LiCu3Mn2F12 (Cmmm)

The starting structure is that of LiCu5F12 (Cmmm), with the Cu on one of its sites replaced by Mn.

Method
VASP relaxed the atoms and the lattice in PBE+U, with PBE PAW potentials (Li_sv, F, Mn_pv, Cu), a 520 eV cutoff, Gaussian smearing of 0.05 eV, U = 3.9 eV on Mn d and 5×5×3 k-points along the computed cell's own vectors. r2SCAN was run once at that geometry, with no U, from the same starting spins. The spins are collinear and spin–orbit coupling is left out, so no moment has an orbital part. An atom's moment is the part within a sphere round it, so the atoms' moments needn't add up to the cell's. In a test, such moments on V to Ni lay typically 0.2 to 0.4 μB from measured ordered moments. In a test, a search of spin orders like the one below ended with antiparallel spins for three in four known antiferromagnets, and with parallel ones for seven in eight ferromagnets.

Computing times, on virtual CPUs of a shared server
Method | k-points | Work | Runs | Total CPU time
PBE+U (VASP) | 5×5×3 | 1 cell of 18 atoms, relaxed | 16 | 8.8 h
r2SCAN (VASP) | 5×5×3 | 1 cell of 18 atoms, fixed geometry | 1 | 95 min
A total includes any relaxation, mostly from another method's geometry, and further runs for band edges, spin states, other properties or references, whose cells and meshes can differ.

In a metal, r2SCAN tends to overstate moments. The PBE+U formation energy is against the pure elements, each relaxed by the same method but with no U on Mn. It includes the fitted corrections of Wang et al. (2021) that the Materials Project uses: −0.462 eV for each F and −1.668 eV for each Mn. In a test on known compounds, such values lay typically 0.05 eV per atom from measured enthalpies, and over 0.18 in one case of ten. It doesn't show whether the crystal is stable against other compounds.

Structure
The crystal is orthorhombic (Cmmm). Its 18-atom cell in POSCAR format:
LiCu3Mn2F12
1.0
3.3318 -3.3712 0
3.3318 3.3712 0
0 0 9.5948
Li F Mn Cu
1 12 2 3
Direct
0 0 0
0.1982 0.1982 0.5
0.2073 0.2073 0.1701
0.2073 0.2073 0.8299
0.6944 0.3056 0.3352
0.6944 0.3056 0.6648
0.695 0.305 0
0.305 0.695 0
0.3056 0.6944 0.3352
0.3056 0.6944 0.6648
0.7927 0.7927 0.1701
0.7927 0.7927 0.8299
0.8018 0.8018 0.5
0 0 0.3251
0 0 0.6749
0.5 0.5 0.1598
0.5 0.5 0.5
0.5 0.5 0.8402

Spin moments in μB, in the same order of atoms:
PBE+U: 0.00 −0.03 −0.06 −0.06 −0.08 −0.08 −0.13 −0.13 −0.08 −0.08 −0.06 −0.06 −0.03 4.46 4.46 −0.81 −0.73 −0.81
r2SCAN: 0.00 0.00 −0.03 −0.03 −0.05 −0.05 −0.10 −0.10 −0.05 −0.05 −0.03 −0.03 0.00 4.32 4.32 −0.84 −0.74 −0.84

Results
Net spin moment of the 18-atom cell: PBE+U gives 6.00 μB, r2SCAN gives 6.00 μB
Formation energy: PBE+U gives −2.367 eV/atom
Volume: PBE+U gives 11.97 Å³ per atom

In PBE+U the state given has antiparallel spins that don't cancel, and no gap or one of under 0.1 eV. Its spins started with sizes of 5 μB on Mn and 1 μB on Cu. The crystal was first relaxed from a start with parallel spins, and two other patterns of signs were then tried at that geometry. The lower lay 42 meV per atom of Cu or Mn below the first state, so it was relaxed in its turn and is the one given. The first had parallel spins, with a net moment of 10.99 μB for this cell. An order that wasn't tried may lie lower. The relaxation kept the symmetry of the atoms and their starting spins. Any distortions of under 0.02 Å were then averaged out.